Crystal record: CuHg2GaTeS3 (P1)

This crystal was built from CuHg2GaTe4 (I-4) by replacing 75% of the Te by S in an ordered pattern.

r2SCAN: meta-GGA DFT (our DFT code), gave the structure
HSE06: hybrid DFT (our DFT code), relaxed for itself
PBEsol: plane-wave DFT (our DFT code), relaxed for itself

Computing times, on virtual CPUs of a shared AMD EPYC server
Method | k-points | One run
r2SCAN (our DFT code) | 6×6×6 | 2.5 min on 2 CPUs
PBEsol (our DFT code) | 6×6×6 | 3 min on 1 CPU
HSE06 (our DFT code) | 3×3×3 | 2.8 min on 1 CPU
One run is the wall time to compute the 8-atom cell from scratch, at fixed geometry with those k-points, plus any analysis of its bands, orbitals and charges, which differs between methods. Semilocal runs correct the energies, forces and stresses of HSE06 (our DFT code) for a coarse k-mesh, and a single run's time leaves them out.

Spin-orbit coupling is left out of the properties listed below, though the crystal holds Hg and Te. The formation energy's elemental references include the S8 molecule. The HSE06 k-mesh is coarse, which can put its gap about 0.1 eV off.

data_CuHg2GaTeS3
_symmetry_space_group_name_H-M 'P1'
_symmetry_Int_Tables_number 1
_cell_length_a 5.824
_cell_length_b 5.852
_cell_length_c 6.936
_cell_angle_alpha 66.2
_cell_angle_beta 65.27
_cell_angle_gamma 89.68
loop_
_atom_site_label
_atom_site_fract_x
_atom_site_fract_y
_atom_site_fract_z
Cu1 0.9916 0.0469 0.9702
Ga1 0.7271 0.2184 0.5222
S1 0.661 0.119 0.257
S2 0.8715 0.9109 0.7529
Te1 0.0813 0.6338 0.2403
S3 0.3741 0.3299 0.7573
Hg1 0.5239 0.4913 0.9978
Hg2 0.2695 0.7497 0.5023

Property | r2SCAN | HSE06 | PBEsol
Band gap (eV) | 0.22 | 0.86 | 0.08
Formation energy (eV/atom) | −0.404 | −0.428 | −0.333
Volume per atom (Å³) | 24.08 | 24.23 | 23.51
Bulk modulus (GPa) | n/a | n/a | 63

The r2SCAN gap is so narrow that the bands may be crossed or inverted. GAM in the program VASP disagrees on the formation energy, giving −0.184 eV/atom.

At 0 K, r2SCAN finds no imaginary vibration at the zone centre. Its r2SCAN energy of mixing from CuHg2GaTe4 and CuHg2GaS4 in the I-4 structure is +23 meV/atom.